Relaxed structures: MoVTe4

Biaxial strain was applied to MoVTe4 in the (0001) plane. Positive strain is tensile. The atoms and the rest of the lattice relaxed, so that the only stress is the imposed one.

MoVTe4 (P-6m2), -1.5% biaxial strain in the (0001) plane, spin-polarized, relaxed in rev-vdW-DF2 (VASP):
{"group": "P-6m2", "cell": {"a": 3.505, "c": 13.949}, "sites": [["Mo", "1e", "2/3", "1/3", 0], ["Te", "2g", 0, 0, 0.1309], ["Te", "2i", "2/3", "1/3", 0.3732], ["V", "1b", 0, 0, 0.5]]}

MoVTe4 (P-6m2), -0.75% biaxial strain in the (0001) plane, spin-polarized, relaxed in rev-vdW-DF2 (VASP):
{"group": "P-6m2", "cell": {"a": 3.532, "c": 13.865}, "sites": [["Mo", "1e", "2/3", "1/3", 0], ["Te", "2g", 0, 0, 0.131], ["Te", "2i", "2/3", "1/3", 0.3731], ["V", "1b", 0, 0, 0.5]]}

MoVTe4 (P-6m2), +0.75% biaxial strain in the (0001) plane, spin-polarized, relaxed in rev-vdW-DF2 (VASP):
{"group": "P-6m2", "cell": {"a": 3.585, "c": 13.685}, "sites": [["Mo", "1e", "2/3", "1/3", 0], ["Te", "2g", 0, 0, 0.1312], ["Te", "2i", "2/3", "1/3", 0.373], ["V", "1b", 0, 0, 0.5]]}

MoVTe4 (P-6m2), +1.5% biaxial strain in the (0001) plane, spin-polarized, relaxed in rev-vdW-DF2 (VASP):
{"group": "P-6m2", "cell": {"a": 3.612, "c": 13.604}, "sites": [["Mo", "1e", "2/3", "1/3", 0], ["Te", "2g", 0, 0, 0.1312], ["Te", "2i", "2/3", "1/3", 0.373], ["V", "1b", 0, 0, 0.5]]}

MoVTe4 (P-6m2), +1.5% biaxial strain in the (0001) plane, other dimensions held, spin-polarized, relaxed in rev-vdW-DF2 (VASP):
{"group": "P-6m2", "cell": {"a": 3.612, "c": 13.779}, "sites": [["Mo", "1e", "2/3", "1/3", 0], ["Te", "2g", 0, 0, 0.1297], ["Te", "2i", "2/3", "1/3", 0.3741], ["V", "1b", 0, 0, 0.5]]}
